Relaxed structures: SrSn4Se5

In SrSn4Se5, one Se atom in 15 (site 2 of 3) was replaced by P, As or Sb. All runs used one cell of 30 atoms, in which the atoms and the lattice relaxed.

SrSn4Se5 (C2/m), relaxed in r2SCAN:
{"group": "C2/m", "cell": {"a": 7.448, "b": 21.558, "c": 4.302, "beta": 125.26}, "sites": [["Se", "2d", 0, 0.5, 0.5], ["Se", "4h", 0, 0.1037, 0.5], ["Se", "4h", 0, 0.3012, 0.5], ["Sn", "4g", 0, 0.202, 0], ["Sn", "4g", 0, 0.3991, 0], ["Sr", "2a", 0, 0, 0]]}

SrSn4Se5 (C2/m), relaxed in PBEsol:
{"group": "C2/m", "cell": {"a": 7.361, "b": 21.316, "c": 4.251, "beta": 125.24}, "sites": [["Se", "2d", 0, 0.5, 0.5], ["Se", "4h", 0, 0.1037, 0.5], ["Se", "4h", 0, 0.3012, 0.5], ["Sn", "4g", 0, 0.2024, 0], ["Sn", "4g", 0, 0.3995, 0], ["Sr", "2a", 0, 0, 0]]}

SrSn4Se5 (started in C2/m), relaxed in HSE06:
{"group": "Immm", "cell": {"a": 4.301, "b": 6.071, "c": 21.543}, "sites": [["Se", "2d", 0, 0.5, 0], ["Se", "4j", 0, 0.5, 0.1988], ["Se", "4j", 0, 0.5, 0.3962], ["Sn", "4i", 0, 0, 0.2019], ["Sn", "4i", 0, 0, 0.3991], ["Sr", "2a", 0, 0, 0]]}

P substituting for Se (site 2 of 3) in SrSn4Se5 (C2/m), 1 in 15, relaxed in r2SCAN:
30
Lattice="4.2563 6.0523 0 -8.5054 6.0471 0 -2.1281 -3.0261 10.8375" pbc="T T T"
Sr -0.007 0.005 0.007
Sr -4.252 6.049 0.007
Sr 0.01 6.045 0.007
Se -4.227 3.013 0.137
Se 0.001 3.025 0.099
Se -4.276 9.084 0.137
Sn -2.133 2.834 2.135
Sn 2.135 3.217 2.135
Sn -2.123 9.075 2.169
Se -6.385 6.034 2.276
Se -2.118 6.064 2.276
P 2.129 6.051 2.311
Sn -0.132 0.015 4.172
Sn 0.135 6.036 4.172
Sn -4.252 6.049 4.29
Se -4.248 3.032 4.354
Se 0.001 3.025 4.368
Se -4.255 9.066 4.354
Sn -6.38 3.023 6.417
Sn -2.111 3.049 6.431
Sn -6.392 9.049 6.431
Se -2.127 -0.001 6.603
Se -6.34 6.042 6.626
Se -2.163 6.056 6.626
Sn -4.258 0.017 8.568
Se -8.503 3.035 8.609
Se -4.256 3.01 8.609
Se 0.001 3.025 8.6
Sn -8.501 6.028 8.568
Sn -4.252 6.049 8.558

P substituting for Se (site 2 of 3) in SrSn4Se5 (C2/m), 1 in 15, relaxed in PBEsol:
30
Lattice="4.216 5.984 0 -8.4199 5.9754 0 -2.108 -2.992 10.6561" pbc="T T T"
Sr -0.013 0.004 0.035
Se 0.002 2.991 0.025
Sr -4.208 5.978 0.023
Sr 0.017 5.977 0.035
Se -4.198 2.981 0.055
Se -4.218 8.976 0.055
Sn -2.108 2.815 2.125
Sn 2.112 3.166 2.125
Sn -2.1 8.97 2.128
Se -6.321 5.976 2.238
Se -2.095 5.98 2.238
P 2.11 5.983 2.27
Sn -0.124 0.01 4.151
Sn 0.128 5.971 4.151
Se -4.205 2.991 4.252
Se 0.002 2.991 4.253
Sn -4.208 5.978 4.282
Se -4.211 8.966 4.252
Sn -6.316 2.986 6.334
Sn -2.097 3.011 6.338
Sn -6.319 8.946 6.338
Se -2.106 -0.001 6.462
Se -6.294 5.972 6.463
Se -2.122 5.985 6.463
Sn -4.214 0.005 8.475
Se -8.423 2.992 8.46
Se -4.208 2.98 8.46
Se 0.002 2.991 8.458
Sn -8.417 5.967 8.475
Sn -4.208 5.978 8.452

P substituting for Se (site 2 of 3) in SrSn4Se5 (C2/m), 1 in 15, relaxed in HSE06:
30
Lattice="4.2784 6.035 0 -8.5335 6.0186 0 -2.1392 -3.0175 10.7926" pbc="T T T"
Sr -0.007 0.005 0.005
Sr -4.263 6.024 0.011
Sr 0.015 6.024 0.005
Se -4.226 2.999 0.134
Se 0.004 3.015 0.09
Se -4.3 9.049 0.134
Sn -2.144 2.836 2.128
Sn 2.152 3.194 2.128
Sn -2.124 9.042 2.162
Se -6.408 6.017 2.269
Se -2.118 6.031 2.269
P 2.143 6.032 2.308
Sn -0.142 0.01 4.166
Sn 0.149 6.019 4.166
Se -4.261 3.018 4.318
Se 0.004 3.015 4.346
Sn -4.263 6.024 4.284
Se -4.265 9.03 4.318
Sn -6.402 3.007 6.401
Sn -2.111 3.033 6.394
Sn 2.119 2.996 6.394
Se -2.135 -0.003 6.574
Se -6.352 6.015 6.604
Se -2.173 6.033 6.604
Sn -4.275 0.011 8.547
Sn -8.529 6.002 8.547
Sn -4.263 6.024 8.525
Se -8.528 3.017 8.564
Se -4.276 2.996 8.564
Se 0.004 3.015 8.552

As substituting for Se (site 2 of 3) in SrSn4Se5 (C2/m), 1 in 15, relaxed in r2SCAN:
30
Lattice="4.2667 6.0604 0 -8.5255 6.0548 0 -2.1333 -3.0302 10.8541" pbc="T T T"
Sr -4.261 6.057 0.005
Se -4.239 3.023 0.144
Se 0.001 3.029 0.089
Se -4.284 9.091 0.144
Sn -2.143 2.893 2.129
Sn 2.145 3.165 2.129
Sn -2.128 9.087 2.178
Se -6.398 6.035 2.28
Se -2.125 6.078 2.28
As 2.135 6.059 2.303
Sn -0.093 0.013 4.214
Sn 0.095 6.046 4.214
Sn -4.261 6.057 4.305
Se -4.258 3.041 4.36
Se 0.001 3.029 4.387
Se -4.265 9.072 4.36
Sn -6.395 3.026 6.432
Sn -2.113 3.046 6.433
Sn 2.116 3.013 6.433
Se -2.132 -0.001 6.621
Se -6.347 6.051 6.641
Se -2.176 6.062 6.641
Sn -4.267 0.014 8.585
Se -8.51 3.041 8.616
Se -4.28 3.012 8.616
Se 0.001 3.029 8.607
Sn -8.523 6.039 8.585
Sn -4.261 6.057 8.565
Sr -10.647 3.026 10.832
Sr -2.143 3.027 10.832

As substituting for Se (site 2 of 3) in SrSn4Se5 (C2/m), 1 in 15, relaxed in PBEsol:
30
Lattice="4.2258 5.9936 0 -8.4411 5.9862 0 -2.1129 -2.9968 10.6696" pbc="T T T"
Se 0.002 2.996 0.018
Sr -8.43 5.988 0.001
Sr -4.219 5.989 0.021
Sr -0.007 5.99 0.001
Se -4.211 2.991 0.059
Se -4.226 8.986 0.059
Sn -2.116 2.879 2.126
Sn 2.12 3.112 2.126
Sn -2.106 8.985 2.133
Se -6.336 5.976 2.24
Se -2.102 6.001 2.24
As 2.115 5.992 2.262
Sn -0.087 0.009 4.195
Sn 0.091 5.982 4.195
Se -4.216 3.002 4.256
Se 0.002 2.996 4.263
Sn -4.219 5.989 4.297
Se -4.222 8.975 4.256
Sn -6.332 2.992 6.341
Sn -2.103 3.01 6.34
Sn -6.334 8.968 6.34
Se -2.111 -0.001 6.475
Se -6.301 5.984 6.478
Se -2.137 5.994 6.478
Sn -4.224 0.002 8.492
Se -8.43 3.001 8.461
Se -4.233 2.983 8.461
Se 0.002 2.996 8.462
Sn -8.439 5.982 8.492
Sn -4.219 5.989 8.465

As substituting for Se (site 2 of 3) in SrSn4Se5 (C2/m), 1 in 15, relaxed in HSE06:
30
Lattice="4.2905 6.0425 0 -8.559 6.0269 0 -2.1453 -3.0212 10.8079" pbc="T T T"
Sr -4.276 6.032 0.008
Se -4.238 3.009 0.14
Se 0.004 3.019 0.078
Se -4.314 9.055 0.14
Sn -2.157 2.896 2.121
Sn 2.164 3.142 2.121
Sn -2.131 9.053 2.171
Se -6.425 6.017 2.272
Se -2.126 6.047 2.272
As 2.149 6.04 2.302
Sn -0.101 0.008 4.212
Sn 0.109 6.029 4.212
Se -4.275 3.027 4.321
Sn -4.276 6.032 4.301
Se -4.276 9.037 4.321
Se 0.004 3.019 4.365
Sn -6.421 3.011 6.413
Sn -2.114 3.03 6.396
Sn 2.121 3.008 6.396
Se -2.142 -0.003 6.59
Se -6.362 6.025 6.619
Se -2.19 6.039 6.619
Sn -4.276 6.032 8.533
Sn -4.286 0.01 8.564
Se -8.539 3.024 8.569
Se -4.303 2.998 8.569
Se 0.004 3.019 8.556
Sn -8.556 6.012 8.564
Sr -10.69 3.007 10.782
Sr -2.152 3.014 10.782

Sb substituting for Se (site 2 of 3) in SrSn4Se5 (C2/m), 1 in 15, relaxed in r2SCAN (doubtful: the cells may differ in a second way, such as a distortion that only some of them made, so their differences needn't come from the stated change):
30
Lattice="4.3685 6.0742 0 -8.6948 6.0445 0 -2.1842 -3.0371 10.9247" pbc="T T T"
Sr -4.34 6.054 0.045
Se -4.345 3.032 0.237
Se -4.336 9.077 0.237
Sn -2.364 3.039 2.235
Sn -6.317 9.07 2.235
Sn -2.156 9.091 2.177
Se -6.578 6.01 2.258
Se -2.103 6.099 2.258
Sb 2.191 6.069 2.314
Se -4.256 3.043 4.333
Sn -8.671 6.054 4.273
Sn -0.01 6.055 4.273
Se -4.425 9.066 4.333
Se 0.007 3.032 4.484
Sn -4.34 6.054 4.519
Sn -2.1 3.025 6.432
Sn 2.114 3.039 6.432
Se -6.354 6.044 6.627
Se -2.326 6.065 6.627
Se -2.177 -0.005 6.677
Sn -6.525 3.017 6.66
Se -8.591 3.041 8.65
Se -4.458 2.994 8.65
Se 0.007 3.032 8.646
Sn -4.34 6.054 8.553
Sn -4.22 -0.029 8.696
Sn -0.134 0.019 8.696
Se -2.177 -0.005 10.717
Sr -2.242 3.043 10.799
Sr -6.439 9.066 10.799

Sb substituting for Se (site 2 of 3) in SrSn4Se5 (C2/m), 1 in 15, relaxed in PBEsol:
30
Lattice="4.2803 6.0082 0 -8.5191 5.9787 0 -2.1402 -3.0041 10.6882" pbc="T T T"
Se 0.007 2.999 0.005
Sr -4.253 5.989 0.013
Se -4.233 2.995 0.082
Se -4.272 8.982 0.082
Sn -2.146 2.998 2.115
Sn -6.359 8.979 2.115
Sn -2.112 8.993 2.143
Se -6.394 5.943 2.239
Se -2.111 6.034 2.239
Sb 2.147 6.003 2.281
Se -4.258 3.006 4.245
Se -4.247 8.971 4.245
Sn -0.008 0.004 4.3
Se 0.007 2.999 4.296
Sn -4.253 5.989 4.323
Sn 0.022 5.994 4.3
Sn -6.393 2.984 6.347
Sn -2.113 2.995 6.329
Sn 2.127 3.004 6.329
Se -2.133 -0.005 6.493
Se -6.316 5.983 6.516
Se -2.189 5.994 6.516
Se -8.476 2.998 8.447
Se -4.309 2.971 8.447
Se 0.007 2.999 8.449
Sn -4.268 -0.01 8.527
Sn -8.517 5.979 8.527
Sn -4.253 5.989 8.485
Sr -10.593 2.969 10.598
Sr -2.192 2.999 10.598

Sb substituting for Se (site 2 of 3) in SrSn4Se5 (C2/m), 1 in 15, relaxed in HSE06 (doubtful: the cells may differ in a second way, such as a distortion that only some of them made, so their differences needn't come from the stated change):
30
Lattice="4.3478 6.0614 0 -8.6711 6.0444 0 -2.1739 -3.0307 10.8817" pbc="T T T"
Sr -4.331 6.05 0.033
Se -4.324 3.03 0.208
Se -4.339 9.07 0.208
Sn -2.337 3.033 2.214
Sn -6.326 9.067 2.214
Sn -2.158 9.081 2.168
Se -6.552 6.007 2.256
Se -2.111 6.093 2.256
Sb 2.178 6.059 2.312
Se -4.258 3.043 4.316
Sn -8.653 6.047 4.278
Sn -0.01 6.053 4.278
Se -4.405 9.058 4.316
Se 0.004 3.028 4.443
Sn -4.331 6.05 4.484
Sn -2.099 3.024 6.403
Sn 2.107 3.032 6.403
Se -2.17 -0.003 6.649
Sn -6.505 3.019 6.597
Se -6.355 6.044 6.624
Se -2.308 6.056 6.624
Sn -4.331 6.05 8.542
Se -8.575 3.045 8.603
Se -4.436 2.994 8.603
Se 0.004 3.028 8.608
Sn -4.222 -0.021 8.669
Sn -0.117 0.015 8.669
Se -2.17 -0.003 10.718
Sr -2.237 3.038 10.764
Sr -6.426 9.062 10.764
